Relaxed structures from a DFT study of As on Si's site in HfSiO4 (I41/amd)

They can include metastable forms and reference structures, such as a clean host or a free molecule. Learned potentials proposed many of the starting structures, and made any amorphous part.

A periodic cell (AsHf42O168Si41, atomic moments summing to 0.8 μB), relaxed in r2SCAN:
252
Lattice="-13.1625 0 5.9708 -6.5812 -13.1625 0 3.2906 3.2906 14.927" pbc="T T T"
O -4.512 -8.229 0.343
Si -3.292 -4.941 0.746
O -6.913 -12.815 0.914
O -6.583 -10.351 1.117
O -9.85 -12.734 1.808
O -3.293 -6.155 1.828
O -3.297 -3.725 1.827
As -6.41 -11.69 2.24
Si -6.582 -4.941 2.239
Hf -3.289 -1.647 2.229
O -1.227 -1.649 2.649
O -7.793 -8.24 2.65
O -5.366 -8.249 2.671
O -5.362 -1.645 2.652
O -11.942 -11.522 3.318
O -7.8 -4.935 3.318
O -5.367 -4.931 3.319
O -7.749 -11.514 3.362
O -5.285 -11.184 3.563
Hf -9.864 -11.517 3.723
Si -6.589 -8.225 3.747
Hf -9.871 -4.94 3.731
Hf -3.296 -4.93 3.731
Si -6.578 -1.645 3.732
O -9.866 -9.446 4.149
O -9.869 -7.013 4.144
O -9.869 -2.865 4.147
O -3.293 -2.857 4.143
O -3.29 -0.424 4.136
O -3.295 -6.997 4.152
O -13.169 -9.453 4.811
O -13.165 -7.023 4.81
O -6.581 -6.991 4.808
O -6.583 -2.858 4.814
O -6.582 -0.428 4.812
O 0.026 -0.401 4.802
O -6.643 -9.396 4.876
Hf -13.168 -11.52 5.227
Si -9.875 -8.226 5.228
Hf -13.165 -4.961 5.221
Hf -6.584 -4.93 5.222
Si -9.875 -1.644 5.222
Si -3.291 -1.638 5.22
Hf -6.563 -11.476 5.286
O -17.696 -11.545 5.647
O -11.09 -11.518 5.635
O -8.657 -11.51 5.636
O -11.091 -4.941 5.638
O -8.658 -4.931 5.641
O -4.51 -4.925 5.639
O -2.076 -4.925 5.637
O -15.254 -11.529 5.65
O -15.24 -8.227 6.306
O -11.095 -8.229 6.302
O -8.666 -8.206 6.318
O -4.506 -8.228 6.309
O -11.099 -1.637 6.292
O -8.664 -1.629 6.31
O -4.506 -1.638 6.302
O -2.071 -1.635 6.296
Si -16.475 -11.512 6.728
Si -9.873 -11.513 6.715
Hf -13.166 -8.233 6.717
Hf -6.588 -8.208 6.726
Si -9.877 -4.931 6.719
Si -3.292 -4.928 6.717
Hf -13.182 -1.697 6.661
Hf -6.583 -1.641 6.717
O -13.16 -10.302 7.131
O -13.165 -6.165 7.133
O -6.583 -6.141 7.132
O -13.17 -3.742 7.125
O -6.586 -3.71 7.133
O -6.579 0.43 7.132
O -0.003 0.43 7.146
O -6.583 -10.292 7.157
O -16.449 -10.29 7.801
O -9.868 -10.297 7.797
O -9.877 -6.144 7.803
O -3.295 -6.144 7.796
O -9.882 -3.709 7.794
O -3.292 -3.712 7.796
O -3.288 0.434 7.796
O -9.919 0.451 7.833
Si -13.149 -11.516 8.211
Hf -16.453 -8.226 8.22
Hf -9.877 -8.223 8.207
Hf -3.286 -8.223 8.211
Si -13.168 -4.949 8.212
Si -6.585 -4.926 8.213
Hf -9.882 -1.633 8.21
Hf -3.29 -1.639 8.208
Si 0.005 1.644 8.225
O -14.376 -8.222 8.622
O -11.946 -8.227 8.625
O -7.8 -8.219 8.625
O -5.363 -8.222 8.626
O -11.967 -1.599 8.588
O -7.805 -1.634 8.626
O -5.368 -1.642 8.62
O -1.217 -1.648 8.618
O -14.357 -11.512 9.296
O -11.933 -11.515 9.288
O -14.383 -4.938 9.291
O -11.951 -4.935 9.29
O -7.803 -4.927 9.29
O -5.368 -4.93 9.291
O -1.212 1.644 9.3
O 1.227 1.642 9.29
Si -13.162 -8.223 9.705
Si -6.582 -8.225 9.703
Hf -9.878 -4.93 9.703
Hf -3.291 -4.931 9.702
Si -0.001 -1.651 9.699
Si -13.167 -1.622 9.693
Si -6.584 -1.64 9.701
Hf -3.284 1.647 9.703
Hf -16.403 -11.495 9.758
O -16.392 -9.424 10.131
O -9.872 -9.44 10.114
O -9.876 -7.006 10.116
O -3.29 -7.009 10.104
O -3.293 -2.859 10.112
O -9.889 -2.85 10.109
O -9.881 -0.416 10.128
O -3.289 -0.427 10.115
O -13.161 -9.439 10.786
O -6.583 -9.445 10.778
O -13.166 -7.005 10.783
O -6.588 -7.006 10.78
O -6.585 -2.857 10.781
O -13.154 -2.843 10.772
O -6.577 -0.425 10.783
O -0.001 -0.435 10.778
Si -16.448 -8.211 11.205
Si -9.878 -8.224 11.193
Si -3.289 -8.227 11.179
Hf -13.165 -4.927 11.194
Hf -6.584 -4.93 11.199
Si -9.875 -1.64 11.199
Si -3.291 -1.645 11.194
Hf -6.559 1.649 11.199
Hf 0.003 1.638 11.195
O -15.21 -11.518 11.627
O -11.092 -4.932 11.606
O -8.662 -4.929 11.602
O -4.51 -4.935 11.607
O -2.078 -4.937 11.607
O -4.498 1.646 11.608
O -2.071 1.648 11.609
O 2.076 1.609 11.586
O -17.645 -11.537 11.693
O -4.514 -8.224 12.248
O -15.236 -8.206 12.287
O -11.092 -8.224 12.275
O -8.663 -8.226 12.273
O -11.085 -1.642 12.284
O -8.654 -1.647 12.273
O -4.507 -1.646 12.273
O -2.075 -1.65 12.274
Hf -13.162 -8.22 12.693
Hf -6.597 -8.222 12.679
Si -9.875 -4.937 12.685
Si -3.294 -4.936 12.689
Hf -0.003 -1.653 12.684
Hf -13.16 -1.639 12.685
Hf -6.579 -1.646 12.69
Si -9.831 1.639 12.726
Si -3.284 1.644 12.69
O -13.148 -10.298 13.103
O -6.575 -10.305 13.097
O -13.163 -6.146 13.099
O -6.6 -6.144 13.087
O -13.164 -3.713 13.096
O -6.579 -3.716 13.103
O -6.566 0.429 13.101
O -0.015 0.423 13.09
O -16.417 -10.299 13.79
O -9.873 -10.301 13.768
O -9.876 -6.155 13.764
O -3.297 -6.153 13.767
O -9.871 -3.724 13.767
O -3.29 -3.722 13.772
O -9.829 0.419 13.796
O -3.287 0.426 13.766
Hf -3.331 -8.246 14.118
Hf -9.877 -8.229 14.184
Si -13.164 -4.93 14.179
Si -6.583 -4.936 14.179
Hf -9.868 -1.657 14.189
Hf -3.29 -1.649 14.18
Si -6.568 1.646 14.18
Si -0.01 1.636 14.171
O -5.411 -8.166 14.531
O -14.377 -8.223 14.598
O -11.948 -8.223 14.596
O -7.817 -8.229 14.598
O -7.794 -1.652 14.594
O -11.945 -1.65 14.593
O -5.361 -1.649 14.595
O -1.217 -1.649 14.593
O 1.202 1.581 15.245
O -14.381 -4.933 15.258
O -11.948 -4.935 15.259
O -7.797 -4.942 15.261
O -5.364 -4.944 15.257
O -7.781 1.644 15.259
O -5.355 1.642 15.261
O -1.223 1.647 15.254
Si -13.162 -8.226 15.678
Si -6.583 -8.221 15.659
Hf -9.873 -4.946 15.672
Hf -3.291 -4.948 15.681
Si -6.577 -1.652 15.674
Hf -9.856 1.631 15.674
Hf -3.288 1.642 15.675
O -16.45 -9.45 16.085
O -9.88 -9.448 16.091
O -9.878 -7.015 16.09
O -9.87 -2.877 16.086
O -3.288 -2.872 16.092
O -9.871 -0.448 16.088
O -3.289 -0.435 16.085
O -13.16 -9.445 16.754
O -13.161 -7.011 16.758
O -6.571 -7.018 16.756
O -13.166 -2.866 16.752
O -6.577 -2.869 16.752
O -6.577 -0.436 16.754
Si -9.874 -8.231 17.17
Hf -13.166 -4.94 17.168
Hf -6.58 -4.942 17.167
Si -9.872 -1.662 17.167
Hf -6.57 1.64 17.159
O -11.092 -4.944 17.58
O -8.655 -4.948 17.581
O -8.644 1.601 17.551
O -4.503 1.64 17.58
O -15.237 -8.223 18.23
O -11.09 -1.664 18.245
O -8.655 -1.664 18.245
O -11.09 -8.231 18.253
Si -9.863 1.602 18.622
Hf -13.167 -8.231 18.663
Si -9.874 -4.948 18.657
O -13.172 -6.16 19.082
O -13.169 -3.727 19.073
O -6.584 2.857 19.063
O -9.869 0.399 19.719
O -9.85 2.836 19.654
Si -13.169 -4.94 20.157
O -11.948 -1.652 20.563

A periodic cell (AsHf16O64Si15, charge +1), relaxed in HSE06:
96
Lattice="6.5812 -6.5812 5.9708 6.5812 6.5812 5.9708 -6.5812 -6.5812 5.9708" pbc="T T T"
O -1.208 -1.632 2.65
O 1.209 -1.631 2.651
Si 0 -1.64 3.735
Hf 3.352 1.644 3.738
O 3.293 -2.857 4.148
O 3.296 -0.428 4.15
O 0.001 -2.854 4.808
O 0 -0.417 4.805
Hf -0.001 -4.936 5.224
Si 3.293 -1.644 5.225
O -4.519 -4.937 5.645
O -2.082 -4.936 5.641
O 2.083 -4.937 5.64
O 4.52 -4.936 5.644
O 2.086 1.645 5.642
O 4.513 1.645 5.643
O 2.08 -1.644 6.303
O 4.509 -1.641 6.301
Si -3.296 -4.936 6.715
Si 3.297 -4.936 6.714
Hf 0 -1.656 6.714
Hf 6.583 -1.584 6.709
Si 3.296 1.645 6.721
Hf 6.583 4.874 6.711
O 6.58 -6.165 7.091
O 0.001 -6.148 7.127
O 0.001 -3.725 7.127
O 6.583 -3.707 7.092
O 6.581 0.441 7.137
O 6.581 2.849 7.137
O -3.303 -6.145 7.798
O 3.304 -6.144 7.798
O -3.305 -3.728 7.799
O 3.304 -3.729 7.799
O 3.299 0.433 7.798
O 3.299 2.856 7.797
Hf -3.289 -8.229 8.21
Hf 3.289 -8.229 8.214
Si 0 -4.936 8.197
As 6.582 -4.937 8.21
Hf 3.289 -1.643 8.21
Si 6.582 1.645 8.223
O -1.212 -8.22 8.623
O 1.212 -8.22 8.623
O -1.211 -1.654 8.623
O 1.212 -1.654 8.622
O 5.374 -1.659 8.621
O 7.79 -1.659 8.622
O -1.203 -4.936 9.284
O 1.204 -4.936 9.283
O 5.352 -4.936 9.328
O 7.811 -4.938 9.329
O 5.37 1.644 9.292
O 7.793 1.644 9.293
Si 0 -8.222 9.698
Hf 3.23 -4.937 9.713
Si 0 -1.651 9.699
Si 6.581 -1.652 9.707
Hf 3.301 1.646 9.707
Hf 9.862 1.646 9.702
O 3.289 -9.439 10.119
O 3.286 -7.009 10.12
O 3.286 -2.864 10.119
O 9.877 -2.863 10.119
O 3.289 -0.434 10.118
O 9.875 -0.435 10.118
O 0 -9.432 10.777
O 0 -7.005 10.776
O 0 -2.868 10.777
O 6.582 -2.875 10.776
O 0 -0.441 10.777
O 6.582 -0.438 10.781
Hf 0.002 -11.517 11.113
Si 3.289 -8.225 11.195
Hf 0.002 -4.937 11.196
Si 3.289 -1.648 11.195
Si 9.874 -1.648 11.196
Hf 6.581 -4.938 11.278
O 2.068 -4.936 11.615
O 4.497 -4.936 11.614
O 2.072 -8.222 12.27
O 4.503 -8.226 12.272
O 2.073 -1.65 12.271
O 11.09 -1.651 12.272
O 4.502 -1.648 12.272
O 8.662 -1.647 12.274
Si 3.286 -4.937 12.693
Hf 6.58 -1.636 12.687
O 6.582 -6.15 13.111
O 6.582 -3.723 13.11
O 3.284 -6.149 13.768
O 3.283 -3.724 13.768
Hf 3.292 -8.225 14.177
Si 6.582 -4.936 14.181
O 5.369 -4.936 15.251
O 7.795 -4.936 15.25

A periodic cell (AsHf16O64Si15, net moment 1 μB), relaxed in HSE06:
96
Lattice="6.5812 -6.5812 5.9708 6.5812 6.5812 5.9708 -6.5812 -6.5812 5.9708" pbc="T T T"
O 1.188 -1.593 2.616
O -1.227 -1.655 2.66
Si -0.005 -1.625 3.72
Hf 3.337 1.665 3.78
O 3.258 -2.835 4.127
O 3.289 -0.417 4.161
O 0.01 -2.839 4.798
O 0.033 -0.404 4.79
Hf -0.009 -4.927 5.224
Si 3.293 -1.639 5.224
O 2.057 -4.932 5.65
O 4.458 -4.866 5.579
O -4.531 -4.969 5.659
O -2.096 -4.948 5.652
O 2.104 1.631 5.718
O 4.53 1.645 5.659
O 4.512 -1.659 6.293
O 2.089 -1.643 6.306
Si -3.311 -4.931 6.729
Si 3.292 -4.929 6.703
Hf 6.588 -1.671 6.728
Hf 0.007 -1.643 6.698
Hf 6.562 4.889 6.668
Si 3.328 1.637 6.755
O 6.245 -6.226 6.903
O -0.003 -6.142 7.131
O 6.593 -3.785 7.097
O -0.001 -3.723 7.123
O 6.588 0.407 7.148
O 6.58 2.83 7.13
O -3.344 -6.124 7.833
O 3.316 -6.149 7.773
O -3.28 -3.709 7.789
O 3.313 -3.733 7.8
O 3.341 0.422 7.821
O 3.317 2.85 7.826
Hf -3.305 -8.214 8.21
Hf 3.289 -8.232 8.21
As 6.754 -5.109 8.21
Si 0.018 -4.931 8.205
Hf 3.299 -1.654 8.211
Si 6.576 1.627 8.215
O -1.222 -8.215 8.636
O 1.207 -8.224 8.624
O -1.206 -1.672 8.594
O 1.224 -1.696 8.599
O 5.377 -1.669 8.621
O 7.795 -1.671 8.648
O -1.185 -4.936 9.291
O 1.237 -4.943 9.273
O 5.429 -4.947 9.323
O 5.368 1.646 9.296
O 7.788 1.65 9.289
O 7.871 -4.599 9.517
Si -0.002 -8.231 9.705
Hf 3.316 -4.942 9.695
Si 0.008 -1.683 9.665
Si 6.574 -1.647 9.717
Hf 3.289 1.638 9.724
Hf 9.853 1.659 9.695
O 3.273 -9.444 10.135
O 3.285 -7.015 10.11
O 3.305 -2.867 10.127
O 9.921 -2.841 10.117
O 3.288 -0.444 10.115
O 9.872 -0.421 10.125
O 0.015 -0.459 10.702
O -0.001 -9.445 10.778
O 0.007 -7.024 10.787
O 0 -2.885 10.76
O 6.511 -2.813 10.842
O 6.577 -0.412 10.77
Hf -0.04 -11.542 11.139
Si 3.286 -8.222 11.196
Hf 0.027 -4.962 11.196
Si 3.285 -1.647 11.197
Si 9.866 -1.639 11.196
Hf 6.604 -4.895 11.252
O 2.087 -4.944 11.605
O 4.509 -4.936 11.614
O 2.079 -8.221 12.28
O 4.509 -8.208 12.256
O 11.068 -1.694 12.274
O 2.062 -1.644 12.259
O 4.48 -1.611 12.294
O 8.648 -1.645 12.266
Si 3.295 -4.934 12.686
Hf 6.568 -1.627 12.694
O 6.588 -6.153 13.112
O 6.58 -3.716 13.124
O 3.287 -6.143 13.767
O 3.28 -3.714 13.755
Hf 3.295 -8.224 14.18
Si 6.586 -4.941 14.181
O 5.361 -4.935 15.238
O 7.799 -4.941 15.249

A periodic cell (AsHf16O64Si15, charge -1), relaxed in HSE06:
96
Lattice="6.5812 -6.5812 5.9708 6.5812 6.5812 5.9708 -6.5812 -6.5812 5.9708" pbc="T T T"
O 1.182 -1.621 2.601
O -1.238 -1.642 2.666
Si -0.005 -1.613 3.712
Hf 3.295 1.688 3.808
O 3.243 -2.823 4.114
O 3.276 -0.41 4.165
O 0.005 -2.833 4.79
O 0.057 -0.404 4.794
Hf -0.017 -4.92 5.224
Si 3.294 -1.636 5.22
O 4.424 -4.798 5.55
O -4.531 -4.992 5.655
O -2.102 -4.943 5.66
O 2.041 -4.928 5.655
O 4.533 1.646 5.668
O 2.112 1.594 5.774
O 4.514 -1.664 6.289
O 2.096 -1.648 6.306
Hf 6.54 4.931 6.639
Si -3.322 -4.931 6.738
Si 3.287 -4.924 6.698
Hf 6.591 -1.729 6.74
Hf 0.01 -1.637 6.685
O 6.089 -6.257 6.792
Si 3.35 1.628 6.779
O -0.011 -6.139 7.137
O 6.615 -3.818 7.106
O -0.007 -3.722 7.12
O 6.57 2.828 7.121
O 6.589 0.392 7.151
O 3.31 -6.156 7.754
O -3.32 -6.117 7.848
O -3.291 -3.698 7.782
O 3.321 -3.735 7.801
O 3.369 0.41 7.84
O 3.322 2.846 7.845
Hf -3.317 -8.2 8.209
Hf 3.288 -8.233 8.207
As 6.875 -5.233 8.214
Si 0.02 -4.925 8.214
Hf 3.308 -1.663 8.211
Si 6.571 1.625 8.205
O -1.227 -8.22 8.644
O 1.205 -8.228 8.628
O -1.2 -1.675 8.576
O 1.236 -1.727 8.578
O 5.38 -1.679 8.62
O 7.802 -1.664 8.666
O 5.459 -4.964 9.316
O -1.184 -4.927 9.298
O 1.252 -4.944 9.269
O 5.367 1.651 9.3
O 7.784 1.657 9.283
O 7.9 -4.446 9.622
Si 0.018 -1.706 9.64
Si -0.004 -8.237 9.712
Hf 3.372 -4.944 9.682
Si 6.57 -1.643 9.723
Hf 3.283 1.635 9.735
Hf 9.848 1.673 9.687
O 3.266 -9.444 10.141
O 3.28 -7.015 10.106
O 3.309 -2.869 10.133
O 9.962 -2.816 10.109
O 3.293 -0.45 10.114
O 9.878 -0.403 10.137
O 0.059 -0.468 10.644
O -0.003 -9.452 10.781
O 0.01 -7.03 10.791
O -0.002 -2.889 10.752
O 6.573 -0.396 10.764
O 6.447 -2.779 10.871
Hf -0.067 -11.568 11.172
Si 3.283 -8.218 11.195
Hf 0.03 -4.966 11.196
Hf 6.63 -4.868 11.22
Si 3.282 -1.648 11.2
Si 9.859 -1.632 11.196
O 2.094 -4.946 11.601
O 4.516 -4.935 11.612
O 2.08 -8.217 12.285
O 4.508 -8.2 12.25
O 11.044 -1.738 12.281
O 2.056 -1.631 12.255
O 4.469 -1.596 12.306
O 8.631 -1.65 12.255
Si 3.3 -4.932 12.68
Hf 6.554 -1.621 12.703
O 6.59 -6.161 13.118
O 6.582 -3.712 13.129
O 3.285 -3.709 13.748
O 3.289 -6.141 13.764
Hf 3.298 -8.223 14.184
Si 6.59 -4.945 14.182
O 5.357 -4.94 15.234
O 7.807 -4.942 15.243

A periodic cell (AsHf16O64Si15, charge -2, net moment 1 μB), relaxed in HSE06:
96
Lattice="6.5812 -6.5812 5.9708 6.5812 6.5812 5.9708 -6.5812 -6.5812 5.9708" pbc="T T T"
O 1.199 -1.61 2.601
O -1.227 -1.646 2.65
Si 0.001 -1.599 3.699
Hf 3.321 1.69 3.814
O 3.258 -2.825 4.127
O 3.281 -0.411 4.16
O 0.007 -2.829 4.774
O 0.054 -0.412 4.8
Hf -0.037 -4.911 5.23
Si 3.299 -1.631 5.222
O -4.504 -4.983 5.574
O 4.433 -4.829 5.558
O -2.116 -4.928 5.658
O 2.044 -4.926 5.662
O 2.107 1.592 5.746
O 4.533 1.646 5.667
O 4.518 -1.657 6.288
O 2.097 -1.643 6.298
Hf 6.553 4.933 6.627
Si -3.364 -4.951 6.747
Si 3.293 -4.924 6.709
Hf 6.594 -1.759 6.737
Hf 0.012 -1.63 6.673
O 6.208 -6.267 6.762
Si 3.331 1.63 6.764
O -0.014 -6.139 7.137
O 6.631 -3.804 7.084
O -0.01 -3.722 7.113
O 6.574 2.826 7.123
O 6.587 0.385 7.155
O -3.159 -6.159 7.824
O 3.324 -6.159 7.755
O -3.262 -3.702 7.782
O 3.317 -3.721 7.789
O 3.359 0.411 7.828
O 3.319 2.854 7.824
As 7.225 -5.255 8.087
Hf -3.296 -8.205 8.209
Hf 3.3 -8.219 8.21
Si 0.023 -4.923 8.215
Hf 3.312 -1.668 8.211
Si 6.571 1.62 8.203
O -1.216 -8.232 8.638
O 1.215 -8.223 8.623
O -1.201 -1.692 8.566
O 1.237 -1.734 8.563
O 5.382 -1.672 8.621
O 7.808 -1.663 8.663
O -1.179 -4.912 9.304
O 1.242 -4.941 9.271
O 5.365 1.654 9.295
O 7.778 1.656 9.291
O 5.368 -4.864 9.453
O 7.93 -4.422 9.601
Si 0.021 -1.716 9.624
Si 0.006 -8.235 9.704
Hf 3.44 -4.933 9.716
Si 6.575 -1.632 9.717
Hf 3.284 1.642 9.724
Hf 9.84 1.668 9.705
O 3.278 -9.436 10.124
O 3.285 -7.017 10.112
O 3.281 -2.855 10.133
O 9.981 -2.814 10.115
O 3.311 -0.445 10.108
O 9.879 -0.407 10.139
O 0.056 -0.466 10.601
O 0.006 -2.887 10.749
O -0.002 -9.453 10.764
O 0.01 -7.032 10.783
O 6.573 -0.383 10.758
O 6.484 -2.758 10.87
Hf 6.567 -4.866 11.148
Hf -0.058 -11.57 11.155
Si 3.287 -8.221 11.192
Hf 0.039 -4.971 11.189
Si 3.29 -1.641 11.196
Si 9.869 -1.629 11.198
O 2.069 -4.949 11.633
O 4.496 -4.936 11.706
O 2.084 -8.231 12.28
O 4.508 -8.2 12.25
O 11.058 -1.716 12.277
O 2.069 -1.607 12.256
O 4.483 -1.634 12.294
O 8.643 -1.644 12.256
Si 3.26 -4.938 12.72
Hf 6.564 -1.626 12.697
O 6.576 -6.172 13.113
O 6.575 -3.706 13.113
O 3.252 -6.153 13.794
O 3.244 -3.711 13.78
Hf 3.3 -8.236 14.181
Si 6.577 -4.942 14.157
O 5.346 -4.933 15.219
O 7.801 -4.934 15.213

A periodic cell (AsHf16O64Si15, charge -3), relaxed in HSE06:
96
Lattice="6.5812 -6.5812 5.9708 6.5812 6.5812 5.9708 -6.5812 -6.5812 5.9708" pbc="T T T"
O 1.214 -1.669 2.605
O -1.215 -1.627 2.641
Si 0.011 -1.594 3.691
Hf 3.348 1.706 3.817
O 3.273 -2.826 4.136
O 3.29 -0.41 4.174
O -0.016 -2.827 4.774
O 0.055 -0.419 4.802
Si 3.305 -1.633 5.228
Hf -0.125 -4.91 5.255
O -4.536 -4.955 5.477
O 4.416 -4.84 5.568
O -2.206 -4.945 5.691
O 2.013 -4.925 5.669
O 2.106 1.596 5.733
O 4.535 1.644 5.681
O 4.522 -1.665 6.297
O 2.097 -1.645 6.294
Hf 6.569 4.94 6.627
O 6.292 -6.274 6.709
Si 3.267 -4.922 6.71
Hf 6.601 -1.804 6.746
Hf 0.008 -1.628 6.669
Si -3.568 -4.98 6.832
Si 3.319 1.631 6.765
O -0.028 -6.147 7.15
O 6.679 -3.814 7.075
O -0.033 -3.727 7.116
O 6.563 2.816 7.128
O 6.58 0.376 7.163
O -3.055 -6.196 7.844
O 3.315 -6.155 7.76
O -3.194 -3.684 7.796
O 3.295 -3.714 7.785
O 3.347 0.408 7.82
O 3.322 2.863 7.813
As 7.388 -5.295 8.071
Hf -3.276 -8.198 8.218
Hf 3.31 -8.213 8.212
Si 0.012 -4.925 8.219
Hf 3.311 -1.67 8.213
Si 6.563 1.612 8.211
O 1.24 -1.761 8.549
O -1.202 -8.254 8.635
O 1.222 -8.226 8.623
O -1.195 -1.701 8.561
O 5.382 -1.683 8.629
O 7.813 -1.648 8.665
O -1.164 -4.902 9.331
O 1.235 -4.937 9.269
O 5.351 1.652 9.302
O 7.761 1.656 9.301
O 5.308 -4.773 9.489
O 7.998 -4.35 9.571
Si 0.029 -1.728 9.613
Si 0.013 -8.234 9.704
Hf 3.42 -4.926 9.736
Si 6.581 -1.621 9.715
Hf 3.27 1.646 9.74
Hf 9.817 1.668 9.712
O 3.298 -9.421 10.109
O 3.283 -7.014 10.116
O 3.249 -2.851 10.142
O 10.028 -2.799 10.136
O 3.317 -0.452 10.097
O 9.877 -0.398 10.148
O 0.069 -0.46 10.55
O -0.011 -9.449 10.76
O 0.014 -7.029 10.776
O 0.017 -2.884 10.756
O 6.558 -0.377 10.762
O 6.518 -2.748 10.865
Hf -0.061 -11.573 11.134
Hf 6.559 -4.861 11.073
Si 3.292 -8.221 11.192
Hf 0.037 -4.976 11.202
Si 3.295 -1.634 11.197
Si 9.883 -1.614 11.207
O 2.064 -4.95 11.645
O 4.495 -4.96 11.734
O 4.51 -8.182 12.25
O 2.087 -8.247 12.275
O 4.495 -1.664 12.284
O 11.071 -1.687 12.286
O 2.082 -1.576 12.264
O 8.652 -1.638 12.259
Si 3.256 -4.947 12.735
Hf 6.569 -1.636 12.695
O 6.57 -6.186 13.108
O 6.561 -3.711 13.083
O 3.229 -6.161 13.806
O 3.23 -3.714 13.785
Si 6.558 -4.943 14.131
Hf 3.31 -8.257 14.186
O 5.328 -4.929 15.2
O 7.79 -4.913 15.169

A periodic cell (AsHf16O64Si15, charge +1), relaxed in DD-RSH-CAM:
96
Lattice="6.5812 -6.5812 5.9708 6.5812 6.5812 5.9708 -6.5812 -6.5812 5.9708" pbc="T T T"
O -1.201 -1.634 2.652
O 1.202 -1.634 2.653
Si 0 -1.641 3.735
Hf 3.352 1.643 3.737
O 3.293 -2.849 4.15
O 3.298 -0.435 4.152
O 0.001 -2.846 4.807
O 0 -0.424 4.802
Hf -0.001 -4.935 5.224
Si 3.293 -1.643 5.226
O -4.512 -4.937 5.648
O -2.09 -4.937 5.643
O 2.091 -4.937 5.641
O 4.512 -4.937 5.646
O 2.093 1.645 5.644
O 4.505 1.645 5.644
O 2.087 -1.644 6.301
O 4.502 -1.64 6.3
Si -3.296 -4.936 6.715
Si 3.296 -4.936 6.714
Hf -0.001 -1.657 6.713
Hf 6.583 -1.584 6.709
Si 3.295 1.645 6.721
Hf 6.584 4.874 6.712
O 6.58 -6.157 7.101
O 0.001 -6.14 7.129
O 0.001 -3.733 7.13
O 6.582 -3.715 7.102
O 6.581 0.448 7.138
O 6.581 2.842 7.138
O -3.301 -6.138 7.796
O 3.302 -6.137 7.796
O -3.302 -3.735 7.798
O 3.302 -3.736 7.797
O 3.298 0.442 7.796
O 3.298 2.848 7.796
Hf -3.289 -8.229 8.21
Hf 3.289 -8.229 8.215
Si 0 -4.936 8.198
As 6.582 -4.937 8.21
Hf 3.289 -1.644 8.21
Si 6.582 1.645 8.222
O -1.204 -8.221 8.625
O 1.204 -8.22 8.624
O -1.204 -1.653 8.625
O 1.204 -1.653 8.624
O 5.381 -1.657 8.623
O 7.782 -1.657 8.624
O -1.196 -4.936 9.283
O 1.197 -4.936 9.282
O 5.36 -4.936 9.318
O 7.803 -4.937 9.319
O 5.377 1.644 9.29
O 7.786 1.644 9.291
Si 0.001 -8.223 9.698
Hf 3.229 -4.938 9.713
Si 0.001 -1.65 9.699
Si 6.581 -1.651 9.706
Hf 3.302 1.646 9.708
Hf 9.861 1.646 9.702
O 3.289 -9.431 10.121
O 3.285 -7.016 10.122
O 3.285 -2.857 10.121
O 9.879 -2.856 10.121
O 3.289 -0.442 10.119
O 9.875 -0.443 10.119
O 0 -9.426 10.776
O -0.001 -7.013 10.775
O 0 -2.86 10.776
O 6.582 -2.868 10.773
O -0.001 -0.448 10.776
O 6.582 -0.446 10.78
Hf 0.002 -11.517 11.113
Si 3.289 -8.225 11.195
Hf 0.003 -4.937 11.196
Si 3.289 -1.648 11.194
Si 9.875 -1.648 11.196
Hf 6.58 -4.938 11.279
O 2.076 -4.936 11.616
O 4.49 -4.936 11.616
O 2.079 -8.221 12.268
O 4.495 -8.225 12.27
O 2.081 -1.652 12.269
O 11.082 -1.652 12.27
O 4.494 -1.648 12.271
O 8.67 -1.648 12.272
Si 3.287 -4.937 12.693
Hf 6.58 -1.635 12.687
O 6.582 -6.141 13.111
O 6.582 -3.732 13.11
O 3.285 -6.141 13.767
O 3.284 -3.732 13.766
Hf 3.292 -8.225 14.176
Si 6.581 -4.936 14.18
O 5.378 -4.936 15.251
O 7.786 -4.936 15.25
